Relaxed structures: GeSiO4

The Si and Ge atoms of GeSiO4 were arranged in different patterns on the sites that they share. All patterns used one cell of 24 atoms with 8 of these sites, and the atoms and the lattice relaxed.

GeSiO4 (Immm), relaxed in PBEsol (GPAW):
{"group": "Immm", "cell": {"a": 6.112, "b": 6.119, "c": 11.177}, "sites": [["Ge", "4i", 0, 0, 0.1255], ["Ge", "4j", 0, 0.5, 0.2499], ["O", "4g", 0, 0.2045, 0], ["O", "4h", 0, 0.1916, 0.5], ["O", "8l", 0, 0.1895, 0.2576], ["O", "8m", 0.1909, 0.5, 0.3815], ["O", "8m", 0.1964, 0.5, 0.1199], ["Si", "2b", 0, 0.5, 0.5], ["Si", "2d", 0, 0.5, 0], ["Si", "4i", 0, 0, 0.3796]]}

GeSiO4 (Imm2), relaxed in PBEsol (GPAW):
{"group": "Imm2", "cell": {"a": 6.106, "b": 6.128, "c": 11.174}, "sites": [["Ge", "2a", 0, 0, 0.1877], ["Ge", "2a", 0, 0, 0.6826], ["Ge", "2a", 0, 0, 0.9375], ["Ge", "2b", 0, 0.5, 0.3121], ["O", "4c", 0.1955, 0, 0.3176], ["O", "4c", 0.1958, 0, 0.8103], ["O", "4c", 0.1974, 0, 0.5549], ["O", "4c", 0.2039, 0, 0.0618], ["O", "4d", 0, 0.3029, 0.4427], ["O", "4d", 0, 0.31, 0.1785], ["O", "4d", 0, 0.3133, 0.9352], ["O", "4d", 0, 0.3149, 0.6881], ["Si", "2a", 0, 0, 0.4373], ["Si", "2b", 0, 0.5, 0.0574], ["Si", "2b", 0, 0.5, 0.563], ["Si", "2b", 0, 0.5, 0.8124]]}
